Computed properties of ZnCd3Hg6S2Te8 (Cm)

This crystal was modelled from Cd2Hg3STe4 (R3m; itself made from HgTe by substitution) by replacing 25% of the Cd by Zn in an ordered pattern.

Method
Structure relaxed by r2SCAN in the program VASP. Also run on that structure: the hybrid HSE06 (VASP). Relaxed separately: PBEsol (VASP).

Computing times, on virtual CPUs of a shared Intel Xeon server
Method | k-points | One run
r2SCAN (VASP) | 5×3×5 | 9.6 min on 16 CPUs
PBEsol (VASP) | 5×3×5 | 3.3 min on 12 CPUs
HSE06 (VASP) | 3×2×3 | 24 min on 16 CPUs
One run is the wall time to compute the 20-atom cell from scratch, at fixed geometry with those k-points, plus any analysis of its bands, orbitals and charges, which differs between methods.

Spin-orbit coupling is left out of the properties listed below, though the crystal holds Hg and Te. The formation energy's elemental references include the S8 molecule.

Structure
The crystal is monoclinic (Cm). Its primitive cell in POSCAR format:
ZnCd3Hg6S2Te8
1.0
2.2616 -3.9172 0
6.7859 3.9178 -0.0012
-2.2642 1.3043 18.42
S Zn Cd Te Hg
2 1 3 8 6
Direct
0.2284 0.0769 0.4567
0.7247 0.5751 0.4494
0.2915 0.0984 0.583
0.7941 0.5967 0.5881
0.71 0.904 0.42
0.2093 0.4031 0.4186
0.9239 0.9754 0.8477
0.4209 0.4739 0.8417
0.8159 0.2568 0.6317
0.3179 0.7897 0.6358
0.6327 0.8794 0.2654
0.1323 0.3749 0.2647
0.0279 0.6724 0.0558
0.5271 0.1785 0.0543
0.0007 0.9967 0.0014
0.4973 0.5011 0.9945
0.8928 0.2928 0.7855
0.3946 0.803 0.7891
0.1049 0.6999 0.2098
0.6033 0.2012 0.2065

Stability
At 0 K, the machine-learned potential PET-OMat-S finds no imaginary vibration in a supercell of 80 atoms. Its r2SCAN energy of mixing from Cd2Hg3STe4 and Zn2Hg3STe4 in the R3m structure is −12 meV/atom.

Properties
Property | r2SCAN | HSE06 | PBEsol
Band gap (eV) | 0.00 | 0.17 | 0.00
Formation energy (eV/atom) | −0.357 | n/a | −0.258
Volume per atom (Å³) | 32.64 | n/a | 31.80

It has no band gap in r2SCAN.